Relaxed structures: MnSb

In MnSb, one Mn atom in 16 was replaced by Cr or Ni. All runs used one cell of 32 atoms, in which the atoms and the lattice relaxed.

Cr substituting for Mn in MnSb (P63/mmc), 1 in 16, spin-polarized, relaxed in PBEsol:
{"group": "P-3m1", "cell": {"a": 7.974, "c": 10.914}, "sites": [["Cr", "1a", 0, 0, 0], ["Mn", "1b", 0, 0, 0.5], ["Mn", "2c", 0, 0, 0.2522], ["Mn", "3e", 0, 0.5, 0], ["Mn", "3f", 0, 0.5, 0.5], ["Mn", "6i", 0.0001, 0.5001, 0.2494], ["Sb", "2d", "1/3", "2/3", 0.3754], ["Sb", "2d", "1/3", "2/3", 0.8752], ["Sb", "6i", 0.1663, 0.3326, 0.1258], ["Sb", "6i", 0.1672, 0.3343, 0.6251]]}

Ni substituting for Mn in MnSb (P63/mmc), 1 in 16, spin-polarized, relaxed in PBEsol:
{"group": "P-3m1", "cell": {"a": 7.961, "c": 10.792}, "sites": [["Mn", "1b", 0, 0, 0.5], ["Mn", "2c", 0, 0, 0.2493], ["Mn", "3e", 0, 0.5, 0], ["Mn", "3f", 0, 0.5, 0.5], ["Mn", "6i", 0.0027, 0.5014, 0.2481], ["Ni", "1a", 0, 0, 0], ["Sb", "2d", "1/3", "2/3", 0.3743], ["Sb", "2d", "1/3", "2/3", 0.8752], ["Sb", "6i", 0.1651, 0.3302, 0.1194], ["Sb", "6i", 0.1667, 0.3333, 0.6256]]}
